Orthorhombic Bi2InSbTe6 from first principles

The starting structure is that of Sb2Te3 (Immm), with 1/2 of the Sb replaced by Bi and 1/4 of the Sb replaced by In in one ordered arrangement.

How was it computed?
Our DFT code relaxed the cell in PBEsol, with our DFT code's soft PAW datasets, plane waves to 420 eV, Gaussian smearing of 0.1 eV. That geometry also served for the hybrid HSE06 (our DFT code). A copy was also relaxed with the machine-learned potential MACE-MPA-0.

Computing times, on virtual CPUs of a shared AMD EPYC server
Method | k-points | One run
PBEsol (our DFT code) | 7×7×7 | 1.9 min on 2 CPUs
r2SCAN (VASP) | 7×7×7 | not given
HSE06 (our DFT code) | 7×7×7 | 1.9 min on 16 CPUs
MACE-MPA-0 | n/a | under 1 s on 1 CPU
One run is the wall time to compute the 10-atom cell from scratch, at fixed geometry with those k-points, plus any analysis of its bands, orbitals and charges, which differs between methods.

PBEsol: This metal's shear constants change too much with the k-mesh or smearing to give. HSE06 tends to make a metal's bands too wide and its moments too large, so a GGA is often nearer to measurement. The density of states is a broadened average over interpolated bands, and can be 20% or more from the value at the Fermi level itself.

Where are the atoms?
The crystal is orthorhombic (Imm2). Its primitive cell in POSCAR format:
Bi2InSbTe6
1.0
-4.4217 0 0
0 6.3372 0
2.2108 -3.1686 -11.2309
In Sb Te Bi
1 1 6 2
Direct
0.6984 0.1984 0.3967
0.8983 0.3983 0.7966
0.8986 0.8986 0.7971
0.1067 0.1067 0.2134
0.3022 0.3022 0.6044
0.6981 0.6981 0.3962
0.4959 0.4959 0.9918
0.4984 0.9984 0.9968
0.1013 0.6013 0.2026
0.3022 0.8022 0.6044

What is known of its stability?
At 0 K, MACE-MPA-0 finds it unstable against strain.

What does the calculation predict?
Property | PBEsol | HSE06 | MACE-MPA-0
Formation energy (eV/atom) | −0.083 | n/a | −0.122
Volume per atom (Å³) | 31.47 | n/a | 33.64
Bulk modulus (GPa) | 49 | n/a | n/a
Density of states at E_F (states/eV per atom) | 0.55 | 0.47 | n/a
Highest phonon at Γ (cm⁻¹) | 128 | n/a | 109

It has no band gap in PBEsol, and the states at the Fermi level are mainly Te p and Bi p. It has none in HSE06 either.